Computed properties of TaRh2In (Fm-3m)

This crystal was built from TaRu2In (Fm-3m) by replacing Ru by Os, then replacing Os by Rh.

How was it computed?
Structure relaxed by PBEsol in our DFT code. Relaxed separately: the hybrid HSE06 (our DFT code), the machine-learned potential MACE-MPA-0 and r2SCAN (VASP).

Computing times, on virtual CPUs of a shared Intel Xeon server
Method | k-points | One run
PBEsol (our DFT code) | 11×11×11 | 68 s on 1 CPU
OFR2 (VASP) | 11×11×11 | not given
r2SCAN (VASP) | 11×11×11 | not given
HSE06 (our DFT code) | 9×9×9 | 1.7 min on 4 CPUs
RPA@r2SCAN (VASP) | n/a | not given
MACE-MPA-0 | n/a | 1.7 s on 1 CPU
One run is the wall time to compute the 4-atom cell from scratch, at fixed geometry with those k-points, plus any analysis of its bands, orbitals and charges, which differs between methods. The RPA's time for a cell covers about twenty starts of its program, on the primitive cell and several k-meshes, which count as one run.

A machine-learned potential finds that this structure, once disturbed, distorts and gains at least 51 meV per atom. The Fermi velocity is from interpolated bands, which at times puts it 10 to 20% too low. HSE06 tends to make a metal's bands too wide and its moments too large, so a GGA is often nearer to measurement. The density of states is a broadened average over interpolated bands, and can be 20% or more from the value at the Fermi level itself.

Where are the atoms?
The crystal is cubic (Fm-3m). Its primitive cell in fractional coordinates:
a, b, c = 4.482, 4.482, 4.482 Å; α, β, γ = 60°, 60°, 60°
Rh 0.25 0.25 0.25
Rh 0.75 0.75 0.75
In 0.5 0.5 0.5
Ta 0 0 0

What does the calculation predict?
Property | Method and value
Formation energy (eV/atom) | PBEsol gives −0.398, HSE06 gives −0.594, MACE-MPA-0 gives −0.410, r2SCAN gives −0.461
Volume per atom (Å³) | PBEsol gives 15.91, HSE06 gives 16.03, MACE-MPA-0 gives 16.46, r2SCAN gives 16.21
Density of states at E_F (states/eV per atom) | PBEsol gives 1.06, HSE06 gives 0.75, r2SCAN gives 0.99
Highest phonon at Γ (cm⁻¹) | PBEsol gives 185, HSE06 gives 186, MACE-MPA-0 gives 175, r2SCAN gives 184
Mean Fermi velocity (10⁵ m/s) | PBEsol gives 2.4, HSE06 gives 3.1, r2SCAN gives 2.5

It has no band gap in PBEsol, and the states at the Fermi level are mainly Rh d and Ta d. It has none in HSE06 either.

What is known of its stability?
At 0 K, PBEsol finds it unstable against strain, though r2SCAN finds no imaginary vibration at the zone centre. The RPA's numerical error is about 5 meV per atom in a crystal with a clear gap and 15 in one without, or at times three times that, so it doesn't resolve smaller differences. In RPA@r2SCAN (VASP), at the PBEsol geometry and so with some strain energy, this crystal's formation energy from the elements is −0.452 eV/atom.